Relaxed structures: NbVRu3Ge2

In NbVRu3Ge2, every Ge atom was replaced by Si, Sn or Pb. Each began in the structure of NbVRu3Ge2, and the atoms and the lattice relaxed within its symmetry.

NbVRu3Ge2 (R3m), relaxed in r2SCAN (VASP):
{"group": "R3m", "cell": {"a": 4.214, "c": 20.646}, "sites": [["Ge", "3a", 0, 0, 0.2508], ["Ge", "3a", 0, 0, 0.7414], ["Nb", "3a", 0, 0, 0.9997], ["Ru", "3a", 0, 0, 0.1232], ["Ru", "3a", 0, 0, 0.6162], ["Ru", "3a", 0, 0, 0.8685], ["V", "3a", 0, 0, 0.4894]]}

NbVRu3Ge2 (R3m), relaxed in PBEsol (GPAW):
{"group": "R3m", "cell": {"a": 4.195, "c": 20.493}, "sites": [["Ge", "3a", 0, 0, 0.2589], ["Ge", "3a", 0, 0, 0.7485], ["Nb", "3a", 0, 0, 0.0002], ["Ru", "3a", 0, 0, 0.1313], ["Ru", "3a", 0, 0, 0.3839], ["Ru", "3a", 0, 0, 0.8763], ["V", "3a", 0, 0, 0.5119]]}

NbVRu3Si2 (R3m), relaxed in PBEsol (GPAW):
{"group": "R3m", "cell": {"a": 4.144, "c": 20.292}, "sites": [["Nb", "3a", 0, 0, 0.9995], ["Ru", "3a", 0, 0, 0.1312], ["Ru", "3a", 0, 0, 0.3835], ["Ru", "3a", 0, 0, 0.8765], ["Si", "3a", 0, 0, 0.2578], ["Si", "3a", 0, 0, 0.7501], ["V", "3a", 0, 0, 0.5123]]}

NbVRu3Sn2 (R3m), relaxed in PBEsol (GPAW):
{"group": "R3m", "cell": {"a": 4.35, "c": 21.196}, "sites": [["Nb", "3a", 0, 0, 0.0017], ["Ru", "3a", 0, 0, 0.1316], ["Ru", "3a", 0, 0, 0.3839], ["Ru", "3a", 0, 0, 0.8768], ["Sn", "3a", 0, 0, 0.259], ["Sn", "3a", 0, 0, 0.7489], ["V", "3a", 0, 0, 0.509]]}

NbVRu3Pb2 (R3m), relaxed in PBEsol (GPAW):
{"group": "R3m", "cell": {"a": 4.419, "c": 21.401}, "sites": [["Nb", "3a", 0, 0, 0.9974], ["Pb", "3a", 0, 0, 0.2525], ["Pb", "3a", 0, 0, 0.7403], ["Ru", "3a", 0, 0, 0.1236], ["Ru", "3a", 0, 0, 0.6151], ["Ru", "3a", 0, 0, 0.8684], ["V", "3a", 0, 0, 0.4918]]}

NbVRu3Pb2 (R3m), held on the lattice of NbVRu3Ge2, relaxed in r2SCAN (VASP):
{"group": "R3m", "cell": {"a": 4.214, "c": 20.647}, "sites": [["Nb", "3a", 0, 0, 0.9989], ["Pb", "3a", 0, 0, 0.2534], ["Pb", "3a", 0, 0, 0.7397], ["Ru", "3a", 0, 0, 0.124], ["Ru", "3a", 0, 0, 0.6155], ["Ru", "3a", 0, 0, 0.8679], ["V", "3a", 0, 0, 0.4897]]}

NbVRu3Pb2 (R3m), held on the lattice of NbVRu3Ge2, relaxed in PBEsol (GPAW):
{"group": "R3m", "cell": {"a": 4.195, "c": 20.493}, "sites": [["Nb", "3a", 0, 0, 0.0009], ["Pb", "3a", 0, 0, 0.2604], ["Pb", "3a", 0, 0, 0.7458], ["Ru", "3a", 0, 0, 0.1318], ["Ru", "3a", 0, 0, 0.385], ["Ru", "3a", 0, 0, 0.8754], ["V", "3a", 0, 0, 0.5116]]}
